Relaxed structures: Ni3Sn2Sb2

In Ni3Sn2Sb2, every Ni atom was replaced by Cu, Pd or Au. Each began in the structure of Ni3Sn2Sb2, and the atoms and the lattice relaxed within its symmetry.

Pd3Sn2Sb2 (Cm), held on the lattice of Ni3Sn2Sb2, relaxed in PBEsol (Quantum ESPRESSO):
{"group": "Cm", "cell": {"a": 12.121, "b": 4.031, "c": 5.248, "beta": 103.96}, "sites": [["Pd", "2a", 0.001, 0, 0.0013], ["Pd", "2a", 0.2189, 0, 0.3226], ["Pd", "2a", 0.2825, 0.5, 0.6767], ["Sb", "2a", 0.0669, 0.5, 0.322], ["Sb", "2a", 0.3285, 0.5, 0.1907], ["Sn", "2a", 0.1694, 0, 0.8017], ["Sn", "2a", 0.4329, 0, 0.685]]}
